Relaxed structures: Cs5CuAs2

Films of Cs5CuAs2 with (10-10) faces were cut to different thicknesses. Each has the bulk's composition, and bare surfaces. Indices refer to the conventional cell of the ordered crystal (R-3m). The in-plane lattice was held at the bulk's, and all atoms relaxed.

The (10-10) surface of Cs5CuAs2 (R-3m), 5.3 Å film, relaxed in r2SCAN:
24
Lattice="6.2353 0 0 0 27.8787 0 0 0 16.5303" pbc="T T F"
Cs 3.118 14.193 4.98
Cs 3.118 8.95 5.54
Cs 3.118 18.865 5.659
Cs 3.118 5.008 6.355
Cs 3.118 0.943 7.05
Cs 0 22.818 7.441
As 3.118 11.712 7.528
As 0 6.905 7.75
Cu 3.118 13.929 8.086
As 3.118 16.236 8.062
Cs 0 26.709 8.233
Cu 0 4.646 8.265
Cs 0 10.463 8.297
Cs 0 18.586 8.265
Cu 3.118 23.243 8.444
As 3.118 20.936 8.469
As 0 2.388 8.78
As 3.118 25.46 9.002
Cs 0 14.353 9.089
Cs 3.118 8.35 9.48
Cs 3.118 4.285 10.175
Cs 3.118 18.307 10.871
Cs 3.118 0.343 10.99
Cs 3.118 22.978 11.55

The (10-10) surface of Cs5CuAs2 (R-3m), 5.3 Å film, relaxed in PBEsol:
24
Lattice="6.1148 0 0 0 27.4575 0 0 0 16.5303" pbc="T T F"
Cs 3.057 13.988 5.049
Cs 3.057 8.851 5.509
Cs 3.057 18.57 5.68
Cs 3.057 4.964 6.368
Cs 3.057 0.951 7.122
Cs 0 22.439 7.427
As 3.057 11.513 7.507
As 0 6.818 7.712
Cu 3.057 13.713 8.104
As 3.057 16.016 8.081
Cs 0 26.301 8.236
Cu 0 4.576 8.265
Cs 0 10.309 8.295
Cs 0 18.305 8.265
As 3.057 20.594 8.45
Cu 3.057 22.897 8.426
As 0 2.334 8.818
As 3.057 25.097 9.023
Cs 0 14.171 9.104
Cs 3.057 8.202 9.408
Cs 3.057 4.188 10.162
Cs 3.057 18.04 10.85
Cs 3.057 0.302 11.021
Cs 3.057 22.622 11.481

The (10-10) surface of Cs5CuAs2 (R-3m), 7.1 Å film, relaxed in r2SCAN:
32
Lattice="6.2353 0 0 0 27.8787 0 0 0 18.2954" pbc="T T F"
Cs 3.118 21.83 3.758
Cs 3.118 26.374 3.763
Cs 3.118 9.232 4.568
Cs 3.118 4.908 5.471
Cs 0 1.344 6.406
As 0 9.332 6.629
Cu 0 7.034 6.827
Cu 3.118 25.281 6.773
As 3.118 23.018 6.94
As 3.118 27.554 7.095
As 0 4.816 7.51
Cs 3.118 11.724 7.775
Cs 0 21.248 7.938
Cs 0 25.192 7.918
Cs 3.118 7.704 8.375
Cs 3.118 2.803 8.91
Cs 0 15.783 9.386
Cs 0 10.882 9.921
Cs 3.118 21.273 10.377
Cs 3.118 25.217 10.358
Cs 0 6.862 10.521
As 3.118 13.77 10.786
As 0 18.91 11.2
As 0 23.446 11.356
Cu 3.118 11.552 11.469
Cu 0 21.184 11.522
As 3.118 9.254 11.666
Cs 3.118 17.242 11.889
Cs 0 13.677 12.825
Cs 0 9.354 13.727
Cs 0 20.091 14.532
Cs 0 24.635 14.537

The (10-10) surface of Cs5CuAs2 (R-3m), 7.1 Å film, relaxed in PBEsol:
32
Lattice="6.1148 0 0 0 27.4575 0 0 0 18.2954" pbc="T T F"
Cs 3.057 26.093 3.805
Cs 3.057 21.512 3.991
Cs 3.057 9.179 4.635
Cs 3.057 4.885 5.499
Cs 0 1.343 6.379
As 0 9.235 6.668
Cu 3.057 24.866 6.735
Cu 0 6.943 6.854
As 3.057 27.142 7.048
As 3.057 22.625 7.097
As 0 4.723 7.509
Cs 3.057 11.603 7.822
Cs 0 24.796 7.849
Cs 0 20.883 8.036
Cs 3.057 7.632 8.368
Cs 3.057 2.752 8.856
Cs 0 15.553 9.44
Cs 0 10.673 9.928
Cs 3.057 24.879 10.259
Cs 3.057 20.966 10.446
Cs 0 6.702 10.474
As 3.057 13.582 10.786
As 0 18.621 11.248
As 0 23.137 11.198
Cu 3.057 11.362 11.441
As 3.057 9.07 11.628
Cu 0 20.896 11.561
Cs 3.057 16.962 11.916
Cs 0 13.42 12.796
Cs 0 9.126 13.66
Cs 0 24.251 14.304
Cs 0 19.669 14.49

The (10-10) surface of Cs5CuAs2 (R-3m), 8.8 Å film, relaxed in r2SCAN:
40
Lattice="6.2353 0 0 0 27.8787 0 0 0 20.0606" pbc="T T F"
Cs 3.118 23.427 4.483
Cs 3.118 5.815 5.367
Cs 0 27.664 5.876
Cs 3.118 1.982 6.074
Cs 3.118 9.653 6.107
Cs 0 11.953 6.296
Cs 3.118 15.683 6.788
As 3.118 26.327 6.827
As 0 3.764 6.927
Cu 0 6.055 7.324
Cu 3.118 24.151 7.486
As 0 8.338 7.597
Cs 0 20.258 7.653
As 3.118 21.87 7.696
As 3.118 12.523 8.216
Cs 0 24.31 8.857
Cs 3.118 4.858 9.017
Cs 3.118 8.731 9.74
Cs 3.118 0 10.03
Cs 0 11.772 10.034
Cu 3.118 13.939 10.03
Cs 0 16.107 10.026
Cs 3.118 19.148 10.321
Cs 3.118 23.02 11.044
Cs 0 3.569 11.204
As 3.118 15.356 11.844
As 3.118 6.009 12.364
Cs 0 7.62 12.407
As 0 19.541 12.463
Cu 3.118 3.728 12.574
Cu 0 21.823 12.737
As 0 24.114 13.133
As 3.118 1.552 13.233
Cs 3.118 12.196 13.273
Cs 0 15.926 13.764
Cs 3.118 18.226 13.954
Cs 3.118 25.897 13.987
Cs 0 0.215 14.184
Cs 3.118 22.064 14.694
Cs 3.118 4.452 15.578

The (10-10) surface of Cs5CuAs2 (R-3m), 8.8 Å film, relaxed in PBEsol:
40
Lattice="6.1148 0 0 0 27.4575 0 0 0 20.0606" pbc="T T F"
Cs 3.057 23.138 4.629
Cs 3.057 5.718 5.347
Cs 0 27.264 5.868
Cs 3.057 1.999 6.199
Cs 3.057 9.506 6.186
Cs 0 11.834 6.309
As 0 3.828 6.882
Cs 3.057 15.473 6.873
As 3.057 25.999 6.88
Cu 0 6.104 7.319
Cs 0 19.939 7.586
Cu 3.057 23.845 7.591
As 0 8.357 7.738
As 3.057 21.563 7.77
As 3.057 12.346 8.202
Cs 0 23.911 8.923
Cs 3.057 4.917 8.969
Cs 3.057 8.679 9.798
Cs 3.057 0 10.03
Cs 0 11.574 9.983
Cu 3.057 13.729 10.03
Cs 0 15.884 10.078
Cs 3.057 18.779 10.263
Cs 0 3.546 11.138
Cs 3.057 22.54 11.091
As 3.057 15.111 11.859
As 3.057 5.894 12.291
As 0 19.1 12.322
Cu 3.057 3.613 12.469
Cs 0 7.518 12.475
Cu 0 21.353 12.742
As 3.057 1.458 13.18
Cs 3.057 11.985 13.187
As 0 23.63 13.178
Cs 0 15.624 13.751
Cs 3.057 17.951 13.874
Cs 3.057 25.459 13.862
Cs 0 0.194 14.192
Cs 3.057 21.739 14.713
Cs 3.057 4.319 15.432
